Magnetic moments of CsMn3As5O19 (Cm)

The starting structure is that of CsTi3P5O19 (Cm), with Ti replaced by Mn, and P replaced by As.

Method
VASP relaxed the atoms and the lattice in PBE+U, with PBE PAW potentials (O, Mn_pv, As, Cs_sv), a 520 eV cutoff, Gaussian smearing of 0.05 eV, U = 3.9 eV on Mn d and 3×3×4 k-points along the computed cell's own vectors. r2SCAN was run once at that geometry, with no U, from the same starting spins. The spins are collinear and spin–orbit coupling is left out, so no moment has an orbital part. An atom's moment is the part within a sphere round it, so the atoms' moments needn't add up to the cell's. In a test, such moments on V to Ni lay typically 0.2 to 0.4 μB from measured ordered moments. In a test, a search of spin orders like the one below ended with antiparallel spins for three in four known antiferromagnets, and with parallel ones for seven in eight ferromagnets.

Computing times, on virtual CPUs of a shared server
Method | k-points | Work | Runs | Total CPU time
PBE+U (VASP) | 3×3×4 | 1 cell of 28 atoms, relaxed | 5 | 4.4 h
r2SCAN (VASP) | 3×3×4 | 1 cell of 28 atoms, fixed geometry | 1 | 1.8 h
A total includes any relaxation, mostly from another method's geometry, and further runs for band edges, spin states, other properties or references, whose cells and meshes can differ.

The PBE+U formation energy is against the pure elements, each relaxed by the same method but with no U on Mn. It includes the fitted corrections of Wang et al. (2021) that the Materials Project uses: −0.687 eV for each O and −1.668 eV for each Mn. In a test on known compounds, such values lay typically 0.05 eV per atom from measured enthalpies, and over 0.18 in one case of ten. It doesn't show whether the crystal is stable against other compounds.

Structure
The crystal is monoclinic (Cm). Its 28-atom cell in POSCAR format:
CsMn3As5O19
1.0
4.7466 -7.3546 0.0997
4.7466 7.3546 0.0997
-1.6181 0 6.2453
O Mn As Cs
19 3 5 1
Direct
0.4669 0.6657 0.2405
0.4966 0.2347 0.4805
0.4546 0.2406 0.8765
0.1415 0.6563 0.1494
0.0047 0.3209 0.1619
0.7952 0.7952 0.1419
0.7337 0.5412 0.7936
0.7794 0.7794 0.5385
0.3042 0.3042 0.1885
0.5412 0.7337 0.7936
0.6563 0.1415 0.1494
0.7723 0.2574 0.7717
0.8431 0.0138 0.8764
0.2406 0.4546 0.8765
0.2347 0.4966 0.4805
0.6657 0.4669 0.2405
0.3209 0.0047 0.1619
0.0138 0.8431 0.8764
0.2574 0.7723 0.7717
0.4841 0.2447 0.1773
0.7721 0.7721 0.8383
0.2447 0.4841 0.1773
0.1793 0.8145 0.0076
0.8145 0.1793 0.0076
0.6657 0.6657 0.2908
0.3271 0.6103 0.7299
0.6103 0.3271 0.7299
0.0999 0.0999 0.5246

Spin moments in μB, in the same order of atoms:
PBE+U: −0.03 −0.03 −0.04 −0.02 −0.04 −0.06 0.00 −0.04 −0.20 0.00 −0.02 0.00 −0.03 −0.04 −0.03 −0.03 −0.04 −0.03 0.00 3.21 3.08 3.21 0.01 0.01 0.02 0.01 0.01 0.00
r2SCAN: 0.01 0.00 −0.01 0.00 −0.01 −0.02 0.03 −0.01 −0.01 0.03 0.00 0.00 0.00 −0.01 0.00 0.01 −0.01 0.00 0.00 2.91 2.84 2.91 0.01 0.01 0.02 0.01 0.01 0.00

Results
Net spin moment of the 28-atom cell: PBE+U gives 9.00 μB, r2SCAN gives 9.00 μB
Formation energy: PBE+U gives −1.692 eV/atom
Volume: PBE+U gives 15.66 Å³ per atom

In PBE+U the state given has parallel spins, and a gap at the computed k-points. Its spins started with sizes of 5 μB on Mn. The crystal was first relaxed from a start with parallel spins, and two other patterns of signs were then tried at that geometry. The first state is the one given. The nearest other had antiparallel spins that don't cancel, with a net moment of 3.00 μB for this cell, and lay within 1 meV per atom of Mn of it, above or below. So small a difference leaves the true order open. The relaxation kept the symmetry of the atoms and their starting spins. Any distortions of under 0.02 Å were then averaged out.